Relaxed structures: Y4Au3Zn

Films of Y4Au3Zn with (110) faces were cut to different thicknesses. Each has the bulk's composition, and bare surfaces. The in-plane lattice was held at the bulk's, and all atoms relaxed.

The (110) surface of Y4Au3Zn (P4/mmm), 5.0 Å film, relaxed in r2SCAN:
16
Lattice="14.2199 0 0 0 5.0779 0 0 0 15.5137" pbc="T T F"
Y 1.76 2.539 6.477
Y 5.294 2.539 6.471
Y 8.926 2.539 6.471
Y 12.46 2.539 6.477
Au 0 0 6.719
Au 3.579 0 6.749
Zn 7.11 0 6.676
Au 10.641 0 6.749
Au 0 2.539 8.795
Au 3.579 2.539 8.764
Zn 7.11 2.539 8.838
Au 10.641 2.539 8.764
Y 1.76 0 9.037
Y 5.294 0 9.043
Y 8.926 0 9.043
Y 12.46 0 9.037

The (110) surface of Y4Au3Zn (P4/mmm), 5.0 Å film, relaxed in PBEsol:
16
Lattice="14.0576 0 0 0 5.0275 0 0 0 15.5137" pbc="T T F"
Y 1.748 2.514 6.477
Y 5.244 2.514 6.474
Y 8.814 2.514 6.474
Y 12.309 2.514 6.477
Au 0 0 6.747
Zn 7.029 0 6.689
Au 3.543 0 6.765
Au 10.515 0 6.765
Au 3.543 2.514 8.749
Au 10.515 2.514 8.749
Au 0 2.514 8.767
Zn 7.029 2.514 8.825
Y 1.748 0 9.037
Y 5.244 0 9.04
Y 8.814 0 9.04
Y 12.309 0 9.037

The (110) surface of Y4Au3Zn (P4/mmm), 7.5 Å film, relaxed in r2SCAN:
24
Lattice="14.2199 0 0 0 5.0779 0 0 0 18.0275" pbc="T T F"
Zn 7.11 0 6.515
Y 1.781 2.539 6.495
Y 5.34 2.539 6.475
Y 8.88 2.539 6.475
Y 12.439 2.539 6.495
Au 0 0 6.688
Au 3.616 0 6.681
Au 10.604 0 6.681
Y 1.802 0 9.014
Y 5.368 0 9.014
Y 8.852 0 9.014
Y 12.418 0 9.014
Au 0 2.539 9.014
Au 3.644 2.539 9.014
Zn 7.11 2.539 9.014
Au 10.576 2.539 9.014
Au 0 0 11.34
Au 3.616 0 11.347
Au 10.604 0 11.347
Zn 7.11 0 11.513
Y 1.781 2.539 11.532
Y 12.439 2.539 11.532
Y 5.34 2.539 11.553
Y 8.88 2.539 11.553

The (110) surface of Y4Au3Zn (P4/mmm), 7.5 Å film, relaxed in PBEsol:
24
Lattice="14.0576 0 0 0 5.0275 0 0 0 18.0275" pbc="T T F"
Zn 7.029 0 6.55
Y 1.763 2.514 6.509
Y 5.279 2.514 6.501
Y 8.778 2.514 6.501
Y 12.295 2.514 6.509
Au 0 0 6.715
Au 3.578 0 6.705
Au 10.479 0 6.705
Y 1.783 0 9.014
Y 5.316 0 9.014
Y 8.742 0 9.014
Y 12.275 0 9.014
Au 0 2.514 9.014
Au 3.601 2.514 9.014
Zn 7.029 2.514 9.014
Au 10.457 2.514 9.014
Au 0 0 11.313
Au 3.578 0 11.322
Au 10.479 0 11.322
Zn 7.029 0 11.478
Y 1.763 2.514 11.519
Y 5.279 2.514 11.527
Y 8.778 2.514 11.527
Y 12.295 2.514 11.519

The (110) surface of Y4Au3Zn (P4/mmm), 10.1 Å film, relaxed in r2SCAN:
32
Lattice="14.2199 0 0 0 5.0779 0 0 0 20.5412" pbc="T T F"
Y 1.781 2.539 6.437
Y 5.325 2.539 6.44
Y 8.895 2.539 6.44
Y 12.439 2.539 6.437
Zn 7.11 0 6.577
Au 0 0 6.706
Au 3.606 0 6.691
Au 10.614 0 6.691
Au 0 2.539 8.846
Au 3.61 2.539 8.84
Au 10.61 2.539 8.84
Zn 7.11 2.539 8.92
Y 1.791 0 9.042
Y 5.345 0 9.049
Y 8.875 0 9.049
Y 12.429 0 9.042
Y 1.791 2.539 11.499
Y 5.345 2.539 11.492
Y 8.875 2.539 11.492
Y 12.429 2.539 11.499
Zn 7.11 0 11.621
Au 0 0 11.695
Au 3.61 0 11.702
Au 10.61 0 11.702
Au 0 2.539 13.835
Au 3.606 2.539 13.85
Au 10.614 2.539 13.85
Zn 7.11 2.539 13.964
Y 1.781 0 14.104
Y 5.325 0 14.101
Y 8.895 0 14.101
Y 12.439 0 14.104

The (110) surface of Y4Au3Zn (P4/mmm), 10.1 Å film, relaxed in PBEsol:
32
Lattice="14.0576 0 0 0 5.0275 0 0 0 20.5412" pbc="T T F"
Y 1.763 2.514 6.458
Y 5.265 2.514 6.47
Y 8.793 2.514 6.47
Y 12.294 2.514 6.458
Zn 7.029 0 6.636
Au 0 0 6.749
Au 3.567 0 6.733
Au 10.491 0 6.733
Au 0 2.514 8.84
Au 3.569 2.514 8.839
Au 10.488 2.514 8.839
Zn 7.029 2.514 8.924
Y 1.771 0 9.063
Y 5.292 0 9.072
Y 8.766 0 9.072
Y 12.286 0 9.063
Y 1.771 2.514 11.478
Y 5.292 2.514 11.469
Y 8.766 2.514 11.469
Y 12.286 2.514 11.478
Zn 7.029 0 11.617
Au 0 0 11.701
Au 3.569 0 11.702
Au 10.488 0 11.702
Au 0 2.514 13.793
Au 3.567 2.514 13.808
Au 10.491 2.514 13.808
Zn 7.029 2.514 13.906
Y 1.763 0 14.083
Y 5.265 0 14.071
Y 8.793 0 14.071
Y 12.294 0 14.083

The (110) surface of Y4Au3Zn (P4/mmm), 12.6 Å film, relaxed in r2SCAN:
40
Lattice="14.2199 0 0 0 5.0779 0 0 0 23.055" pbc="T T F"
Y 5.325 2.539 6.432
Y 8.895 2.539 6.432
Zn 7.11 0 6.536
Y 1.778 2.539 6.459
Y 12.442 2.539 6.459
Au 0 0 6.681
Au 3.599 0 6.665
Au 10.621 0 6.665
Au 0 2.539 8.933
Au 3.642 2.539 8.889
Zn 7.11 2.539 8.946
Au 10.578 2.539 8.889
Y 1.797 0 9.026
Y 5.353 0 9.016
Y 8.867 0 9.016
Y 12.423 0 9.026
Au 0 0 11.527
Au 3.619 0 11.527
Zn 7.11 0 11.527
Au 10.601 0 11.527
Y 1.794 2.539 11.527
Y 5.357 2.539 11.527
Y 8.863 2.539 11.527
Y 12.426 2.539 11.527
Y 1.797 0 14.029
Y 5.353 0 14.039
Y 8.867 0 14.039
Y 12.423 0 14.029
Au 0 2.539 14.122
Zn 7.11 2.539 14.109
Au 3.642 2.539 14.166
Au 10.578 2.539 14.166
Au 0 0 16.374
Au 3.599 0 16.39
Au 10.621 0 16.39
Zn 7.11 0 16.519
Y 1.778 2.539 16.595
Y 5.325 2.539 16.623
Y 8.895 2.539 16.623
Y 12.442 2.539 16.595

The (110) surface of Y4Au3Zn (P4/mmm), 12.6 Å film, relaxed in PBEsol:
40
Lattice="14.0576 0 0 0 5.0275 0 0 0 23.055" pbc="T T F"
Y 1.76 2.514 6.501
Y 5.264 2.514 6.475
Y 8.793 2.514 6.475
Y 12.298 2.514 6.501
Zn 7.029 0 6.596
Au 0 0 6.74
Au 3.56 0 6.719
Au 10.498 0 6.719
Au 3.603 2.514 8.912
Au 10.455 2.514 8.912
Y 5.301 0 9.044
Y 8.756 0 9.044
Au 0 2.514 8.954
Zn 7.029 2.514 8.965
Y 1.78 0 9.06
Y 12.277 0 9.06
Au 0 0 11.527
Au 3.584 0 11.527
Zn 7.029 0 11.527
Au 10.473 0 11.527
Y 1.777 2.514 11.527
Y 5.309 2.514 11.527
Y 8.749 2.514 11.527
Y 12.281 2.514 11.527
Y 1.78 0 13.994
Y 5.301 0 14.011
Y 8.756 0 14.011
Y 12.277 0 13.994
Au 0 2.514 14.101
Au 3.603 2.514 14.143
Zn 7.029 2.514 14.09
Au 10.455 2.514 14.143
Au 0 0 16.315
Au 3.56 0 16.336
Au 10.498 0 16.336
Zn 7.029 0 16.459
Y 1.76 2.514 16.554
Y 5.264 2.514 16.58
Y 8.793 2.514 16.58
Y 12.298 2.514 16.554
